Y6N5F (C2/m)

The starting structure is a calculated one from the Alexandria database (agm006120862).

Method
We optimised the atoms and lattice with plane-wave r2SCAN in VASP, keeping the symmetry. For comparison we relaxed it with PBEsol (VASP) and the machine-learned potential PET-MAD-S 1.6.

Computing times, on virtual CPUs of a shared Intel Xeon server
Method | k-points | One run
r2SCAN (VASP) | 7×7×6 | not given
r2SCAN (GPAW) | 7×7×6 | 20 min on 8 CPUs
PBEsol (VASP) | 7×7×6 | not given
rMS-RPBEl (VASP) | 7×7×6 | not given
PET-MAD-S 1.6 | n/a | under 1 s on 1 CPU
One run is the wall time to compute the 12-atom cell from scratch, at fixed geometry with those k-points, plus any analysis of its bands, orbitals and charges, which differs between methods.

The density of states is a broadened average over interpolated bands, and can be 20% or more from the value at the Fermi level itself.

Properties
Property | r2SCAN | PBEsol | PET-MAD-S 1.6
Formation energy (eV/atom) | −2.178 | −2.061 | −2.174
Volume per atom (Å³) | 14.70 | 14.33 | 14.79
Bulk modulus (GPa) | n/a | n/a | 138
Density of states within 0.4 eV of E_F (states/eV per atom) | 0.20 | 0.20 | n/a

It has no band gap in r2SCAN, and the states at the Fermi level are mainly Y d.

Stability
At 0 K, PET-MAD-S 1.6 finds no imaginary vibration at the zone centre.

Structure
The crystal is monoclinic (C2/m). Its primitive cell in POSCAR format:
Y6N5F
1.0
6.0035 0.0005 -0.0002
-2.999 5.2008 -0.0002
-1.0078 -1.7447 5.6489
N F Y
5 1 6
Direct
0 0 0
0.6663 0.3337 0
0.3337 0.6663 0
0.8333 0.1667 0.5
0.1667 0.8333 0.5
0.5 0.5 0.5
0.2367 0.2367 0.7636
0.7633 0.7633 0.2364
0.0634 0.4143 0.2437
0.9366 0.5857 0.7563
0.5857 0.9366 0.7563
0.4143 0.0634 0.2437